Relaxed structures: CrNi14Ga

One point defect at a time was put into CrNi14Ga: Ni vacancy (site 2 of 5); Ni vacancy (site 3 of 5); Ga-on-Ni antisite (site 3 of 5). The perfect cell has 32 atoms. Its lattice was held, and the atoms relaxed.

CrNi14Ga (P4/mmm), spin-polarized, relaxed in r2SCAN:
{"group": "P4/mmm", "cell": {"a": 4.958, "c": 7.031}, "sites": [["Cr", "1a", 0, 0, 0], ["Ga", "1c", 0.5, 0.5, 0], ["Ni", "1b", 0, 0, 0.5], ["Ni", "1d", 0.5, 0.5, 0.5], ["Ni", "2e", 0, 0.5, 0.5], ["Ni", "2f", 0, 0.5, 0], ["Ni", "8r", 0.2498, 0.2498, 0.2556]]}

CrNi14Ga (P4/mmm), spin-polarized, relaxed in PBEsol:
{"group": "P4/mmm", "cell": {"a": 4.927, "c": 6.95}, "sites": [["Cr", "1a", 0, 0, 0], ["Ga", "1c", 0.5, 0.5, 0], ["Ni", "1b", 0, 0, 0.5], ["Ni", "1d", 0.5, 0.5, 0.5], ["Ni", "2e", 0, 0.5, 0.5], ["Ni", "2f", 0, 0.5, 0], ["Ni", "8r", 0.2471, 0.2471, 0.2509]]}

A neutral Ni vacancy (site 2 of 5) in CrNi14Ga (P4/mmm), 32-atom cell, spin-polarized, relaxed in r2SCAN:
{"group": "I4/mmm", "cell": {"a": 7.012, "c": 14.062}, "sites": [["Cr", "4d", 0, 0.5, 0.25], ["Ga", "4e", 0, 0, 0.2507], ["Ni", "2a", 0, 0, 0], ["Ni", "4c", 0, 0.5, 0], ["Ni", "8f", 0.25, 0.25, 0.25], ["Ni", "8h", 0.2499, 0.2499, 0.5], ["Ni", "16n", 0, 0.2479, 0.38], ["Ni", "16n", 0, 0.2509, 0.1227]]}

A neutral Ni vacancy (site 2 of 5) in CrNi14Ga (P4/mmm), 32-atom cell, spin-polarized, relaxed in PBEsol:
{"group": "I4/mmm", "cell": {"a": 6.969, "c": 13.9}, "sites": [["Cr", "4d", 0, 0.5, 0.25], ["Ga", "4e", 0, 0, 0.2506], ["Ni", "2a", 0, 0, 0], ["Ni", "4c", 0, 0.5, 0], ["Ni", "8f", 0.25, 0.25, 0.25], ["Ni", "8h", 0.2496, 0.2496, 0], ["Ni", "16n", 0, 0.2503, 0.3778], ["Ni", "16n", 0, 0.2538, 0.1248]]}

A neutral Ni vacancy (site 3 of 5) in CrNi14Ga (P4/mmm), 32-atom cell, spin-polarized, relaxed in r2SCAN:
{"group": "Fmmm", "cell": {"a": 9.917, "b": 9.917, "c": 14.062}, "sites": [["Cr", "8d", 0.25, 0, 0.25], ["Ga", "8c", 0, 0.25, 0.25], ["Ni", "4b", 0, 0, 0.5], ["Ni", "8e", 0.25, 0.25, 0], ["Ni", "8f", 0.25, 0.25, 0.25], ["Ni", "8g", 0.2478, 0, 0], ["Ni", "8h", 0, 0.2481, 0], ["Ni", "8i", 0, 0, 0.2493], ["Ni", "32p", 0.1238, 0.1238, 0.1202], ["Ni", "32p", 0.1256, 0.1256, 0.3776]]}

A neutral Ni vacancy (site 3 of 5) in CrNi14Ga (P4/mmm), 32-atom cell, spin-polarized, relaxed in PBEsol:
{"group": "Fmmm", "cell": {"a": 9.855, "b": 9.855, "c": 13.9}, "sites": [["Cr", "8d", 0.25, 0, 0.25], ["Ga", "8c", 0, 0.25, 0.25], ["Ni", "4b", 0, 0, 0.5], ["Ni", "8e", 0.25, 0.25, 0], ["Ni", "8f", 0.25, 0.25, 0.25], ["Ni", "8g", 0.2471, 0, 0], ["Ni", "8h", 0, 0.2488, 0], ["Ni", "8i", 0, 0, 0.2493], ["Ni", "32p", 0.1249, 0.1227, 0.1229], ["Ni", "32p", 0.1271, 0.1238, 0.3757]]}

A neutral Ga-on-Ni antisite (site 3 of 5) in CrNi14Ga (P4/mmm), 32-atom cell, spin-polarized, relaxed in r2SCAN:
{"group": "Fmmm", "cell": {"a": 9.917, "b": 9.917, "c": 14.062}, "sites": [["Cr", "8d", 0.25, 0, 0.25], ["Ga", "4a", 0, 0, 0], ["Ga", "8c", 0, 0.25, 0.25], ["Ni", "4b", 0, 0, 0.5], ["Ni", "8e", 0.25, 0.25, 0], ["Ni", "8f", 0.25, 0.25, 0.25], ["Ni", "8g", 0.2466, 0, 0.5], ["Ni", "8h", 0, 0.247, 0.5], ["Ni", "8i", 0, 0, 0.2496], ["Ni", "32p", 0.1256, 0.1254, 0.3768], ["Ni", "32p", 0.1272, 0.127, 0.1231]]}

A neutral Ga-on-Ni antisite (site 3 of 5) in CrNi14Ga (P4/mmm), 32-atom cell, spin-polarized, relaxed in PBEsol:
{"group": "Fmmm", "cell": {"a": 9.855, "b": 9.855, "c": 13.9}, "sites": [["Cr", "8d", 0.25, 0, 0.25], ["Ga", "4a", 0, 0, 0], ["Ga", "8c", 0, 0.25, 0.25], ["Ni", "4b", 0, 0, 0.5], ["Ni", "8e", 0.25, 0.25, 0], ["Ni", "8f", 0.25, 0.25, 0.25], ["Ni", "8g", 0.2472, 0, 0.5], ["Ni", "8h", 0, 0.2472, 0.5], ["Ni", "8i", 0, 0, 0.2492], ["Ni", "32p", 0.126, 0.1233, 0.3749], ["Ni", "32p", 0.1279, 0.1251, 0.1252]]}
